Relaxed structures: NbNO

Biaxial strain was applied to NbNO in the (010) plane. Positive strain is tensile. The atoms and the rest of the lattice relaxed, so that the only stress is the imposed one.

NbNO (P21/c), relaxed in AM05 (VASP):
{"group": "P2_1/c", "cell": {"a": 4.952, "b": 5.014, "c": 5.165, "beta": 100.0}, "sites": [["N", "4e", 0.0584, 0.7451, 0.5226], ["Nb", "4e", 0.2058, 0.0491, 0.2813], ["O", "4e", 0.4384, 0.1765, 0.6518]]}

NbNO (P21/c), relaxed in r2SCAN+D3(BJ) (our DFT code):
{"group": "P2_1/c", "cell": {"a": 4.965, "b": 5.029, "c": 5.18, "beta": 99.68}, "sites": [["N", "4e", 0.056, 0.745, 0.5242], ["Nb", "4e", 0.2072, 0.0479, 0.2808], ["O", "4e", 0.439, 0.1772, 0.6514]]}

NbNO (P21/c), relaxed in OFR2 (VASP):
{"group": "P2_1/c", "cell": {"a": 4.966, "b": 5.03, "c": 5.185, "beta": 99.86}, "sites": [["N", "4e", 0.0583, 0.7453, 0.5235], ["Nb", "4e", 0.2067, 0.0491, 0.2807], ["O", "4e", 0.439, 0.1773, 0.6511]]}

NbNO (P21/c), relaxed in HSE06 (our DFT code):
{"group": "P2_1/c", "cell": {"a": 4.963, "b": 5.015, "c": 5.164, "beta": 99.81}, "sites": [["N", "4e", 0.0535, 0.7448, 0.5253], ["Nb", "4e", 0.2076, 0.0487, 0.281], ["O", "4e", 0.4391, 0.1779, 0.6502]]}

NbNO (P21/c), +0.5% biaxial strain in the (010) plane, relaxed in r2SCAN (our DFT code):
{"group": "P2_1/c", "cell": {"a": 5.007, "b": 5.023, "c": 5.222, "beta": 99.71}, "sites": [["N", "4e", 0.0538, 0.7454, 0.5265], ["Nb", "4e", 0.2077, 0.0485, 0.2801], ["O", "4e", 0.4399, 0.1804, 0.6484]]}

NbNO (P21/c), +0.5% biaxial strain in the (010) plane, relaxed in PBEsol (our DFT code):
{"group": "P2_1/c", "cell": {"a": 4.98, "b": 5.002, "c": 5.196, "beta": 99.99}, "sites": [["N", "4e", 0.0579, 0.7455, 0.5234], ["Nb", "4e", 0.2062, 0.0491, 0.2813], ["O", "4e", 0.4391, 0.1787, 0.6498]]}

NbNO (P21/c), +0.5% biaxial strain in the (010) plane, relaxed in AM05 (VASP):
{"group": "P2_1/c", "cell": {"a": 4.976, "b": 4.997, "c": 5.19, "beta": 99.99}, "sites": [["N", "4e", 0.0575, 0.7454, 0.5236], ["Nb", "4e", 0.2061, 0.0494, 0.2811], ["O", "4e", 0.439, 0.1786, 0.6499]]}

NbNO (P21/c), +0.5% biaxial strain in the (010) plane, relaxed in r2SCAN+D3(BJ) (our DFT code):
{"group": "P2_1/c", "cell": {"a": 4.99, "b": 5.012, "c": 5.206, "beta": 99.68}, "sites": [["N", "4e", 0.055, 0.7454, 0.5255], ["Nb", "4e", 0.2075, 0.0482, 0.2805], ["O", "4e", 0.4398, 0.1798, 0.6491]]}

NbNO (P21/c), +0.5% biaxial strain in the (010) plane, relaxed in OFR2 (VASP):
{"group": "P2_1/c", "cell": {"a": 4.99, "b": 5.012, "c": 5.21, "beta": 99.86}, "sites": [["N", "4e", 0.0573, 0.7457, 0.5246], ["Nb", "4e", 0.207, 0.0493, 0.2805], ["O", "4e", 0.4396, 0.1795, 0.6491]]}

NbNO (P21/c), +0.5% biaxial strain in the (010) plane, relaxed in HSE06 (our DFT code):
{"group": "P2_1/c", "cell": {"a": 4.988, "b": 4.999, "c": 5.19, "beta": 99.83}, "sites": [["N", "4e", 0.0524, 0.7452, 0.5267], ["Nb", "4e", 0.2079, 0.0491, 0.2807], ["O", "4e", 0.4397, 0.1802, 0.648]]}

NbNO (P21/c), +1% biaxial strain in the (010) plane, relaxed in r2SCAN (our DFT code):
{"group": "P2_1/c", "cell": {"a": 5.032, "b": 5.007, "c": 5.248, "beta": 99.71}, "sites": [["N", "4e", 0.0527, 0.7457, 0.528], ["Nb", "4e", 0.2081, 0.0488, 0.2798], ["O", "4e", 0.4404, 0.1825, 0.6465]]}

NbNO (P21/c), +1% biaxial strain in the (010) plane, relaxed in PBEsol (our DFT code):
{"group": "P2_1/c", "cell": {"a": 5.005, "b": 4.985, "c": 5.222, "beta": 99.99}, "sites": [["N", "4e", 0.0569, 0.7458, 0.5245], ["Nb", "4e", 0.2065, 0.0494, 0.2811], ["O", "4e", 0.4395, 0.1805, 0.648]]}

NbNO (P21/c), +1% biaxial strain in the (010) plane, relaxed in AM05 (VASP):
{"group": "P2_1/c", "cell": {"a": 5.001, "b": 4.981, "c": 5.216, "beta": 99.99}, "sites": [["N", "4e", 0.0564, 0.7458, 0.5248], ["Nb", "4e", 0.2064, 0.0497, 0.2808], ["O", "4e", 0.4393, 0.1804, 0.6481]]}

NbNO (P21/c), +1% biaxial strain in the (010) plane, relaxed in r2SCAN+D3(BJ) (our DFT code):
{"group": "P2_1/c", "cell": {"a": 5.015, "b": 4.995, "c": 5.232, "beta": 99.68}, "sites": [["N", "4e", 0.0539, 0.7457, 0.5269], ["Nb", "4e", 0.2079, 0.0485, 0.2802], ["O", "4e", 0.4404, 0.182, 0.647]]}

NbNO (P21/c), +1% biaxial strain in the (010) plane, relaxed in OFR2 (VASP):
{"group": "P2_1/c", "cell": {"a": 5.015, "b": 4.995, "c": 5.236, "beta": 99.86}, "sites": [["N", "4e", 0.0563, 0.746, 0.5258], ["Nb", "4e", 0.2073, 0.0495, 0.2803], ["O", "4e", 0.4401, 0.1815, 0.6473]]}

NbNO (P21/c), +1% biaxial strain in the (010) plane, relaxed in HSE06 (our DFT code):
{"group": "P2_1/c", "cell": {"a": 5.013, "b": 4.983, "c": 5.216, "beta": 99.83}, "sites": [["N", "4e", 0.0513, 0.7455, 0.5282], ["Nb", "4e", 0.2082, 0.0494, 0.2803], ["O", "4e", 0.4402, 0.1822, 0.6461]]}

NbNO (P21/c), +1.5% biaxial strain in the (010) plane, relaxed in r2SCAN (our DFT code):
{"group": "P2_1/c", "cell": {"a": 5.056, "b": 4.991, "c": 5.274, "beta": 99.71}, "sites": [["N", "4e", 0.0515, 0.746, 0.5297], ["Nb", "4e", 0.2085, 0.0491, 0.2794], ["O", "4e", 0.4408, 0.1843, 0.6448]]}

NbNO (P21/c), +1.5% biaxial strain in the (010) plane, relaxed in PBEsol (our DFT code):
{"group": "P2_1/c", "cell": {"a": 5.03, "b": 4.969, "c": 5.248, "beta": 99.99}, "sites": [["N", "4e", 0.0559, 0.7461, 0.5257], ["Nb", "4e", 0.2069, 0.0496, 0.2808], ["O", "4e", 0.4398, 0.1823, 0.6464]]}

NbNO (P21/c), +1.5% biaxial strain in the (010) plane, relaxed in AM05 (VASP):
{"group": "P2_1/c", "cell": {"a": 5.026, "b": 4.965, "c": 5.242, "beta": 99.99}, "sites": [["N", "4e", 0.0554, 0.7461, 0.5261], ["Nb", "4e", 0.2067, 0.05, 0.2806], ["O", "4e", 0.4396, 0.1821, 0.6465]]}

NbNO (P21/c), +1.5% biaxial strain in the (010) plane, relaxed in r2SCAN+D3(BJ) (our DFT code):
{"group": "P2_1/c", "cell": {"a": 5.04, "b": 4.979, "c": 5.258, "beta": 99.68}, "sites": [["N", "4e", 0.0528, 0.7461, 0.5285], ["Nb", "4e", 0.2082, 0.0488, 0.2799], ["O", "4e", 0.4409, 0.184, 0.6452]]}

NbNO (P21/c), +1.5% biaxial strain in the (010) plane, relaxed in OFR2 (VASP):
{"group": "P2_1/c", "cell": {"a": 5.04, "b": 4.979, "c": 5.262, "beta": 99.86}, "sites": [["N", "4e", 0.0552, 0.7464, 0.5272], ["Nb", "4e", 0.2077, 0.0497, 0.28], ["O", "4e", 0.4404, 0.1832, 0.6457]]}

NbNO (P21/c), +1.5% biaxial strain in the (010) plane, relaxed in HSE06 (our DFT code):
{"group": "P2_1/c", "cell": {"a": 5.038, "b": 4.968, "c": 5.242, "beta": 99.83}, "sites": [["N", "4e", 0.0501, 0.7458, 0.5299], ["Nb", "4e", 0.2086, 0.0498, 0.2799], ["O", "4e", 0.4405, 0.184, 0.6443]]}

NbNO (P21/c), +1.5% biaxial strain in the (010) plane, other dimensions held, relaxed in r2SCAN (our DFT code):
{"group": "P2_1/c", "cell": {"a": 5.056, "b": 5.04, "c": 5.274, "beta": 99.71}, "sites": [["N", "4e", 0.0502, 0.7454, 0.5303], ["Nb", "4e", 0.2086, 0.0498, 0.279], ["O", "4e", 0.4405, 0.1827, 0.6456]]}

NbNO (P21/c), +1.5% biaxial strain in the (010) plane, other dimensions held, relaxed in PBEsol (our DFT code):
{"group": "P2_1/c", "cell": {"a": 5.03, "b": 5.02, "c": 5.248, "beta": 99.99}, "sites": [["N", "4e", 0.0545, 0.7456, 0.5262], ["Nb", "4e", 0.207, 0.05, 0.2804], ["O", "4e", 0.4395, 0.1806, 0.6473]]}

NbNO (P21/c), +1.5% biaxial strain in the (010) plane, other dimensions held, relaxed in AM05 (VASP):
{"group": "P2_1/c", "cell": {"a": 5.026, "b": 5.015, "c": 5.242, "beta": 99.99}, "sites": [["N", "4e", 0.054, 0.7456, 0.5267], ["Nb", "4e", 0.2068, 0.0503, 0.2801], ["O", "4e", 0.4394, 0.1807, 0.6473]]}

NbNO (P21/c), +1.5% biaxial strain in the (010) plane, other dimensions held, relaxed in r2SCAN+D3(BJ) (our DFT code):
{"group": "P2_1/c", "cell": {"a": 5.04, "b": 5.029, "c": 5.258, "beta": 99.68}, "sites": [["N", "4e", 0.0515, 0.7455, 0.529], ["Nb", "4e", 0.2083, 0.0493, 0.2794], ["O", "4e", 0.4405, 0.1823, 0.6462]]}

NbNO (P21/c), +1.5% biaxial strain in the (010) plane, other dimensions held, relaxed in OFR2 (VASP):
{"group": "P2_1/c", "cell": {"a": 5.04, "b": 5.03, "c": 5.262, "beta": 99.86}, "sites": [["N", "4e", 0.0538, 0.7458, 0.5278], ["Nb", "4e", 0.2078, 0.0502, 0.2795], ["O", "4e", 0.4401, 0.1817, 0.6465]]}

NbNO (P21/c), +1.5% biaxial strain in the (010) plane, other dimensions held, relaxed in HSE06 (our DFT code):
{"group": "P2_1/c", "cell": {"a": 5.038, "b": 5.015, "c": 5.242, "beta": 99.83}, "sites": [["N", "4e", 0.0488, 0.7451, 0.5305], ["Nb", "4e", 0.2087, 0.0505, 0.2794], ["O", "4e", 0.4403, 0.1824, 0.6452]]}
